Crystal record: InScSe3 (R-3c)

InScSe3 was modelled from InAlO3 (R-3c; itself made from LaAlO3 by substitution) by replacing O by Se, then replacing Al by Sc.

PBE: plane-wave DFT (VASP), gave the structure
SevenNet-l3i5: machine-learned potential, relaxed for itself

Computing times, on virtual CPUs of a shared server
Method | k-points | One run
PBE (VASP) | 5×5×5 | 4 min on 1 CPU
SevenNet-l3i5 | n/a | under 1 s on 1 CPU
One run is the wall time to compute the 10-atom cell from scratch, at fixed geometry with those k-points, plus any analysis of its bands, orbitals and charges, which differs between methods.

A machine-learned potential finds that this structure, once disturbed, distorts and gains at least 52 meV per atom.

The crystal is trigonal (R-3c). Its primitive cell in POSCAR format:
InScSe3
1.0
3.485 2.012 6.2837
-3.485 2.012 6.2837
0 -4.0241 6.2837
Se Sc In
6 2 2
Direct
0.8809 0.25 0.6191
0.25 0.6191 0.8809
0.6191 0.8809 0.25
0.1191 0.75 0.3809
0.3809 0.1191 0.75
0.75 0.3809 0.1191
0 0 0
0.5 0.5 0.5
0.25 0.25 0.25
0.75 0.75 0.75

Sc has 6 Se at 2.71 Å; In has 3 Se at 2.57 Å.

At 0 K, SevenNet-l3i5 finds it unstable, with imaginary vibration at the zone centre (down to 53i cm⁻¹).

Property | PBE | SevenNet-l3i5
Band gap (eV) | 0.52 | n/a
Formation energy (eV/atom) | −0.991 | −1.002
Volume per atom (Å³) | 26.44 | 26.60
Bulk modulus (GPa) | n/a | 46
Harmonic-mean electron mass (m_e) | 0.448 | n/a
Harmonic-mean hole mass (m_e) | 0.33 | n/a

In PBE the gap is indirect; the valence edge is mainly Se p; the conduction edge is mainly Sc d and In s.